Relaxed structures: RuCuAl2

In RuCuAl2, every Ru atom was replaced by Co, Ni or Rh. Each began in the structure of RuCuAl2, and the atoms and the lattice relaxed within its symmetry.

RuCuAl2 (P4/mmm), relaxed in BEEF-vdW (VASP):
{"group": "P4/mmm", "cell": {"a": 3.073, "c": 5.745}, "sites": [["Al", "2g", 0, 0, 0.2583], ["Cu", "1c", 0.5, 0.5, 0], ["Ru", "1d", 0.5, 0.5, 0.5]]}

RuCuAl2 (P4/mmm), relaxed in HSEsol (VASP):
{"group": "P4/mmm", "cell": {"a": 3.021, "c": 5.653}, "sites": [["Al", "2g", 0, 0, 0.2602], ["Cu", "1c", 0.5, 0.5, 0], ["Ru", "1d", 0.5, 0.5, 0.5]]}

RuCuAl2 (P4/mmm), relaxed in HSE06 (VASP):
{"group": "P4/mmm", "cell": {"a": 3.041, "c": 5.699}, "sites": [["Al", "2g", 0, 0, 0.2612], ["Cu", "1c", 0.5, 0.5, 0], ["Ru", "1d", 0.5, 0.5, 0.5]]}

RuCuAl2 (P4/mmm), relaxed in WC (SIESTA):
{"group": "P4/mmm", "cell": {"a": 3.052, "c": 5.675}, "sites": [["Al", "2g", 0, 0, 0.2564], ["Cu", "1c", 0.5, 0.5, 0], ["Ru", "1d", 0.5, 0.5, 0.5]]}

CoCuAl2 (P4/mmm), spin-polarized, relaxed in PBEsol (VASP):
{"group": "P4/mmm", "cell": {"a": 2.859, "c": 5.91}, "sites": [["Al", "2g", 0, 0, 0.2654], ["Co", "1d", 0.5, 0.5, 0.5], ["Cu", "1c", 0.5, 0.5, 0]]}

CoCuAl2 (P4/mmm), spin-polarized, relaxed in BEEF-vdW (VASP):
{"group": "P4/mmm", "cell": {"a": 2.901, "c": 5.982}, "sites": [["Al", "2g", 0, 0, 0.2665], ["Co", "1d", 0.5, 0.5, 0.5], ["Cu", "1c", 0.5, 0.5, 0]]}

NiCuAl2 (P4/mmm), relaxed in BEEF-vdW (VASP):
{"group": "P4/mmm", "cell": {"a": 2.92, "c": 5.989}, "sites": [["Al", "2g", 0, 0, 0.2623], ["Cu", "1c", 0.5, 0.5, 0], ["Ni", "1d", 0.5, 0.5, 0.5]]}

RhCuAl2 (P4/mmm), relaxed in BEEF-vdW (VASP):
{"group": "P4/mmm", "cell": {"a": 3.003, "c": 6.024}, "sites": [["Al", "2g", 0, 0, 0.2499], ["Cu", "1c", 0.5, 0.5, 0], ["Rh", "1d", 0.5, 0.5, 0.5]]}

RhCuAl2 (P4/mmm), relaxed in HSEsol (VASP):
{"group": "P4/mmm", "cell": {"a": 2.934, "c": 5.989}, "sites": [["Al", "2g", 0, 0, 0.2516], ["Cu", "1c", 0.5, 0.5, 0], ["Rh", "1d", 0.5, 0.5, 0.5]]}

RhCuAl2 (P4/mmm), relaxed in HSE06 (VASP):
{"group": "P4/mmm", "cell": {"a": 2.955, "c": 6.037}, "sites": [["Al", "2g", 0, 0, 0.2525], ["Cu", "1c", 0.5, 0.5, 0], ["Rh", "1d", 0.5, 0.5, 0.5]]}

RhCuAl2 (P4/mmm), relaxed in WC (SIESTA):
{"group": "P4/mmm", "cell": {"a": 2.975, "c": 5.972}, "sites": [["Al", "2g", 0, 0, 0.2487], ["Cu", "1c", 0.5, 0.5, 0], ["Rh", "1d", 0.5, 0.5, 0.5]]}

CoCuAl2 (P4/mmm), held on the lattice of RuCuAl2, spin-polarized, relaxed in PBEsol (VASP):
{"group": "P4/mmm", "cell": {"a": 3.039, "c": 5.66}, "sites": [["Al", "2g", 0, 0, 0.2636], ["Co", "1d", 0.5, 0.5, 0.5], ["Cu", "1c", 0.5, 0.5, 0]]}

CoCuAl2 (P4/mmm), held on the lattice of RuCuAl2, spin-polarized, relaxed in BEEF-vdW (VASP):
{"group": "P4/mmm", "cell": {"a": 3.073, "c": 5.745}, "sites": [["Al", "2g", 0, 0, 0.2646], ["Co", "1d", 0.5, 0.5, 0.5], ["Cu", "1c", 0.5, 0.5, 0]]}

CoCuAl2 (P4/mmm), held on the lattice of RuCuAl2, spin-polarized, relaxed in r2SCAN (VASP):
{"group": "P4/mmm", "cell": {"a": 3.042, "c": 5.671}, "sites": [["Al", "2g", 0, 0, 0.2641], ["Co", "1d", 0.5, 0.5, 0.5], ["Cu", "1c", 0.5, 0.5, 0]]}
